Relaxed structures: YRu3B2

The amount of C in YRu3B2 was varied, by putting it in place of one B atom in cells of 36, 18 and 12 atoms. In each cell the atoms and the lattice relaxed.

C substituting for B in YRu3B2 (P6/mmm), 8.33% C, relaxed in r2SCAN (VASP):
{"group": "R32", "cell": {"a": 9.498, "c": 18.049}, "sites": [["B", "3a", 0, 0, 0], ["B", "6c", 0, 0, 0.1663], ["B", "6c", 0, 0, 0.3341], ["B", "9d", 0, 0.3351, 0], ["B", "9e", 0, 0.3375, 0.5], ["C", "3b", 0, 0, 0.5], ["Ru", "18f", 0.0007, 0.1655, 0.5799], ["Ru", "18f", 0.0018, 0.1674, 0.2508], ["Ru", "18f", 0.0029, 0.1687, 0.0821], ["Y", "9d", 0, 0.6599, 0], ["Y", "9e", 0, 0.6533, 0.5]]}

C substituting for B in YRu3B2 (P6/mmm), 8.33% C, relaxed in PBEsol (Quantum ESPRESSO):
{"group": "R32", "cell": {"a": 9.441, "c": 17.91}, "sites": [["B", "3a", 0, 0, 0], ["B", "6c", 0, 0, 0.1662], ["B", "6c", 0, 0, 0.3344], ["B", "9d", 0, 0.3357, 0], ["B", "9e", 0, 0.3384, 0.5], ["C", "3b", 0, 0, 0.5], ["Ru", "18f", 0.0006, 0.1655, 0.5797], ["Ru", "18f", 0.0018, 0.1672, 0.2508], ["Ru", "18f", 0.0028, 0.1687, 0.082], ["Y", "9d", 0, 0.66, 0], ["Y", "9e", 0, 0.654, 0.5]]}

C substituting for B in YRu3B2 (P6/mmm), 16.7% C, relaxed in r2SCAN (VASP):
{"group": "R32", "cell": {"a": 9.503, "c": 8.993}, "sites": [["B", "6c", 0, 0, 0.3313], ["B", "9d", 0, 0.3385, 0], ["C", "3a", 0, 0, 0], ["Ru", "9e", 0, 0.1663, 0.5], ["Ru", "18f", 0.0033, 0.1674, 0.8417], ["Y", "9d", 0, 0.6488, 0]]}

C substituting for B in YRu3B2 (P6/mmm), 16.7% C, relaxed in PBEsol (Quantum ESPRESSO):
{"group": "R32", "cell": {"a": 9.444, "c": 8.922}, "sites": [["B", "6c", 0, 0, 0.1694], ["B", "9e", 0, 0.3397, 0.5], ["C", "3b", 0, 0, 0.5], ["Ru", "9d", 0, 0.1661, 0], ["Ru", "18f", 0.0032, 0.1674, 0.3421], ["Y", "9e", 0, 0.6498, 0.5]]}

C substituting for B in YRu3B2 (P6/mmm), 25% C, relaxed in r2SCAN (VASP):
12
Lattice="5.4802 0 0 -2.7401 4.746 0 0 0 5.9732" pbc="T T T"
Y 0 0 0
B 2.74 1.582 0
C 0 3.164 0
Ru -1.359 2.379 1.47
Ru 1.359 2.379 1.47
Ru 0 4.733 1.47
Y 0 0 2.987
B 2.74 1.582 2.987
B 0 3.164 2.987
Ru -1.359 2.379 4.503
Ru 1.359 2.379 4.503
Ru 0 4.733 4.503

C substituting for B in YRu3B2 (P6/mmm), 25% C, relaxed in PBEsol (Quantum ESPRESSO):
12
Lattice="5.4472 0 0 -2.7236 4.7174 0 0 0 5.9237" pbc="T T T"
Y 0 0 0
B 2.724 1.572 0
C 0 3.145 0
Ru -1.35 2.365 1.455
Ru 1.35 2.365 1.455
Ru 0 4.704 1.455
Y 0 0 2.962
B 2.724 1.572 2.962
B 0 3.145 2.962
Ru -1.35 2.365 4.468
Ru 1.35 2.365 4.468
Ru 0 4.704 4.468

C substituting for B in YRu3B2 (P6/mmm), 25% C, relaxed in LAK (VASP):
12
Lattice="5.5352 0 0 -2.7676 4.7937 0 0 0 6.039" pbc="T T T"
Y 0 0 0
B 2.768 1.598 0
C 0 3.196 0
Ru -1.373 2.403 1.487
Ru 1.373 2.403 1.487
Ru 0 4.781 1.487
Y 0 0 3.02
B 2.768 1.598 3.02
B 0 3.196 3.02
Ru -1.373 2.403 4.552
Ru 1.373 2.403 4.552
Ru 0 4.781 4.552
